Relaxed structures: Y2Sc6O

In Y2Sc6O, every O atom was replaced by C or N. Each began in the structure of Y2Sc6O, and the atoms and the lattice relaxed within its symmetry.

Y2Sc6C (Fm-3m), relaxed in r2SCAN:
{"group": "Fm-3m", "cell": {"a": 9.575}, "sites": [["C", "4a", 0, 0, 0], ["Sc", "24e", 0, 0, 0.2392], ["Y", "8c", 0.25, 0.25, 0.25]]}

Y2Sc6N (Fm-3m), relaxed in r2SCAN:
{"group": "Fm-3m", "cell": {"a": 9.527}, "sites": [["N", "4a", 0, 0, 0], ["Sc", "24e", 0, 0, 0.2341], ["Y", "8c", 0.25, 0.25, 0.25]]}

Y2Sc6C (Fm-3m), held on the lattice of Y2Sc6O, relaxed in PBEsol:
{"group": "Fm-3m", "cell": {"a": 9.304}, "sites": [["C", "4a", 0, 0, 0], ["Sc", "24e", 0, 0, 0.2424], ["Y", "8c", 0.25, 0.25, 0.25]]}

Y2Sc6C (Fm-3m), held on the lattice of Y2Sc6O, relaxed in r2SCAN:
{"group": "Fm-3m", "cell": {"a": 9.483}, "sites": [["C", "4a", 0, 0, 0], ["Sc", "24e", 0, 0, 0.2409], ["Y", "8c", 0.25, 0.25, 0.25]]}
